Relaxed structures: CuInTe2

One point defect at a time was put into CuInTe2: In-on-Cu antisite; In vacancy; Cu-on-In antisite. The perfect cell has 28 atoms. Its lattice was held, and the atoms relaxed.

A neutral In-on-Cu antisite in CuInTe2 (R3m), 28-atom cell, relaxed in r2SCAN:
{"group": "R3", "cell": {"a": 11.625, "c": 21.733}, "sites": [["Cu", "9b", 0.04, 0.8077, 0.6672], ["Cu", "9b", 0.1482, 0.435, 0.9999], ["In", "3a", 0, 0, 0.5166], ["In", "3a", 0, 0, 0.9979], ["In", "9b", 0.0509, 0.803, 0.1847], ["In", "9b", 0.1413, 0.4263, 0.5119], ["Te", "3a", 0, 0, 0.1309], ["Te", "3a", 0, 0, 0.6433], ["Te", "9b", 0.0473, 0.8093, 0.3111], ["Te", "9b", 0.0485, 0.8088, 0.7873], ["Te", "9b", 0.1265, 0.4075, 0.6409], ["Te", "9b", 0.1468, 0.4313, 0.1203]]}

A neutral In-on-Cu antisite in CuInTe2 (R3m), 28-atom cell, relaxed in PBEsol:
{"group": "R3", "cell": {"a": 11.51, "c": 21.549}, "sites": [["Cu", "9b", 0.0466, 0.2318, 0.667], ["Cu", "9b", 0.1408, 0.7065, 0.9997], ["In", "3a", 0, 0, 0.0027], ["In", "3a", 0, 0, 0.4831], ["In", "9b", 0.0485, 0.24, 0.1545], ["In", "9b", 0.1364, 0.7182, 0.4818], ["Te", "3a", 0, 0, 0.3553], ["Te", "3a", 0, 0, 0.8695], ["Te", "9b", 0.048, 0.2352, 0.5475], ["Te", "9b", 0.0529, 0.2612, 0.025], ["Te", "9b", 0.1422, 0.7154, 0.8803], ["Te", "9b", 0.1428, 0.7139, 0.3545]]}

A neutral In vacancy in CuInTe2 (R3m), 28-atom cell, relaxed in r2SCAN:
{"group": "R3", "cell": {"a": 11.625, "c": 21.733}, "sites": [["Cu", "3a", 0, 0, 0.8564], ["Cu", "9b", 0.0451, 0.8141, 0.5228], ["Cu", "9b", 0.141, 0.4266, 0.8626], ["In", "9b", 0.0593, 0.8122, 0.0372], ["In", "9b", 0.1343, 0.4181, 0.3699], ["Te", "3a", 0, 0, 0.492], ["Te", "3a", 0, 0, 0.9802], ["Te", "9b", 0.0475, 0.8102, 0.1653], ["Te", "9b", 0.0478, 0.8094, 0.6463], ["Te", "9b", 0.1424, 0.4273, 0.498], ["Te", "9b", 0.1593, 0.4495, 0.9833]]}

A neutral In vacancy in CuInTe2 (R3m), 28-atom cell, relaxed in PBEsol:
{"group": "R3", "cell": {"a": 11.51, "c": 21.549}, "sites": [["Cu", "3a", 0, 0, 0.286], ["Cu", "9b", 0.0474, 0.2393, 0.9461], ["Cu", "9b", 0.1474, 0.712, 0.2867], ["In", "9b", 0.0506, 0.2495, 0.4396], ["In", "9b", 0.145, 0.7264, 0.7726], ["Te", "3a", 0, 0, 0.1641], ["Te", "3a", 0, 0, 0.6523], ["Te", "9b", 0.0417, 0.2104, 0.8264], ["Te", "9b", 0.0478, 0.2395, 0.3104], ["Te", "9b", 0.1434, 0.7139, 0.6433], ["Te", "9b", 0.1437, 0.7154, 0.1649]]}

A neutral Cu-on-In antisite in CuInTe2 (R3m), 28-atom cell, relaxed in r2SCAN:
{"group": "R3", "cell": {"a": 11.625, "c": 21.733}, "sites": [["Cu", "3a", 0, 0, 0.3699], ["Cu", "3a", 0, 0, 0.8568], ["Cu", "9b", 0.046, 0.8141, 0.5207], ["Cu", "9b", 0.1427, 0.4285, 0.8609], ["In", "9b", 0.0546, 0.8094, 0.0388], ["In", "9b", 0.138, 0.4212, 0.3722], ["Te", "3a", 0, 0, 0.4874], ["Te", "3a", 0, 0, 0.9808], ["Te", "9b", 0.048, 0.8097, 0.1663], ["Te", "9b", 0.0486, 0.811, 0.6462], ["Te", "9b", 0.1418, 0.4274, 0.4996], ["Te", "9b", 0.1565, 0.4457, 0.9832]]}

A neutral Cu-on-In antisite in CuInTe2 (R3m), 28-atom cell, relaxed in PBEsol:
{"group": "R3", "cell": {"a": 11.51, "c": 21.549}, "sites": [["Cu", "3a", 0, 0, 0.2856], ["Cu", "3a", 0, 0, 0.7733], ["Cu", "9b", 0.0474, 0.238, 0.9482], ["Cu", "9b", 0.1473, 0.7127, 0.2881], ["In", "9b", 0.0502, 0.2453, 0.4373], ["In", "9b", 0.1425, 0.721, 0.7708], ["Te", "3a", 0, 0, 0.1634], ["Te", "3a", 0, 0, 0.6557], ["Te", "9b", 0.0436, 0.2188, 0.8272], ["Te", "9b", 0.0476, 0.2393, 0.3089], ["Te", "9b", 0.1429, 0.7145, 0.6422], ["Te", "9b", 0.1447, 0.7155, 0.1651]]}
